Relaxed structures: UPS

The amount of Sb in UPS was varied, by putting it in place of one S atom in cells of 48, 24 and 12 atoms. In each cell the atoms and the lattice relaxed.

UPS (P4/nmm), spin-polarized, relaxed in rVV10 (VASP):
{"group": "P4/nmm", "origin": 2, "cell": {"a": 3.823, "c": 8.208}, "sites": [["P", "2a", 0.25, 0.75, 0], ["S", "2c", 0.25, 0.25, 0.3681], ["U", "2c", 0.25, 0.25, 0.7284]]}

UPS (P4/nmm), spin-polarized, relaxed in r2SCAN (our DFT code):
{"group": "P4/nmm", "origin": 2, "cell": {"a": 3.805, "c": 8.277}, "sites": [["P", "2a", 0.25, 0.75, 0], ["S", "2c", 0.25, 0.25, 0.3699], ["U", "2c", 0.25, 0.25, 0.7302]]}

UPS (P4/nmm), spin-polarized, relaxed in MS-PBEl (VASP):
{"group": "P4/nmm", "origin": 2, "cell": {"a": 3.739, "c": 7.934}, "sites": [["P", "2a", 0.25, 0.75, 0], ["S", "2c", 0.25, 0.25, 0.3639], ["U", "2c", 0.25, 0.25, 0.725]]}

Sb substituting for S in UPS (P4/nmm), 6.25% Sb, spin-polarized, relaxed in PBEsol (our DFT code):
{"group": "I4mm", "cell": {"a": 10.582, "c": 15.521}, "sites": [["P", "8c", 0.1253, 0.1253, 0.1255], ["P", "8c", 0.1374, 0.1374, 0.6262], ["P", "16e", 0.127, 0.3661, 0.6241], ["S", "2a", 0, 0, 0.8048], ["S", "4b", 0, 0.5, 0.3073], ["S", "8c", 0.2489, 0.2489, 0.3038], ["S", "8d", 0, 0.2483, 0.445], ["S", "8d", 0, 0.2505, 0.9453], ["Sb", "2a", 0, 0, 0.3089], ["U", "2a", 0, 0, 0.5027], ["U", "2a", 0, 0, 0.9855], ["U", "4b", 0, 0.5, 0.4879], ["U", "8c", 0.2494, 0.2494, 0.9804], ["U", "8d", 0, 0.2486, 0.7662], ["U", "8d", 0, 0.262, 0.2614]]}

Sb substituting for S in UPS (P4/nmm), 12.5% Sb, spin-polarized, relaxed in PBEsol (our DFT code):
{"group": "I4mm", "cell": {"a": 7.544, "c": 15.492}, "sites": [["P", "8d", 0, 0.2643, 0.2506], ["P", "8d", 0, 0.2818, 0.7486], ["S", "2a", 0, 0, 0.9348], ["S", "4b", 0, 0.5, 0.4276], ["S", "8c", 0.249, 0.249, 0.5705], ["Sb", "2a", 0, 0, 0.4349], ["U", "2a", 0, 0, 0.1151], ["U", "2a", 0, 0, 0.6325], ["U", "4b", 0, 0.5, 0.1016], ["U", "8c", 0.2383, 0.2383, 0.8863]]}

Sb substituting for S in UPS (P4/nmm), 25% Sb, spin-polarized, relaxed in PBEsol (our DFT code):
12
Lattice="-3.8488 3.8488 0 -3.8488 -3.8488 0 3.8488 0 7.7073" pbc="T T T"
U -5.773 0 1.999
U -1.924 0 1.999
S -3.849 1.924 2.605
Sb -3.849 -1.924 3.052
S -1.924 0 4.951
S 1.924 0 4.951
U 0 -1.924 5.336
U 0 1.924 6.052
P 0 -3.568 7.679
P -1.644 -1.924 7.679
P 1.644 -1.924 7.679
P 0 -0.281 7.679

Sb substituting for S in UPS (P4/nmm), 25% Sb, spin-polarized, relaxed in rVV10 (VASP):
12
Lattice="-3.9463 3.9463 0 -3.9463 -3.9463 0 3.9463 0 8.1386" pbc="T T T"
U -5.919 0 2.084
U -1.973 0 2.084
S -3.946 1.973 2.811
Sb -3.946 -1.973 3.248
S -1.973 0 5.186
S 1.973 0 5.186
U 0 -1.973 5.694
U 0 1.973 6.386
P 0 -3.647 8.107
P -1.674 -1.973 8.107
P 1.674 -1.973 8.107
P 0 -0.299 8.107

Sb substituting for S in UPS (P4/nmm), 25% Sb, spin-polarized, relaxed in MS-PBEl (VASP):
12
Lattice="-3.8631 3.8631 0 -3.8631 -3.8631 0 3.8631 0 7.906" pbc="T T T"
U -5.795 0 2.034
U -1.932 0 2.034
S -3.863 1.932 2.72
Sb -3.863 -1.932 3.12
S -1.932 0 5.05
S 1.932 0 5.05
U 0 -1.932 5.532
U 0 1.932 6.18
P 0 -3.576 7.882
P -1.644 -1.932 7.882
P 1.644 -1.932 7.882
P 0 -0.287 7.882
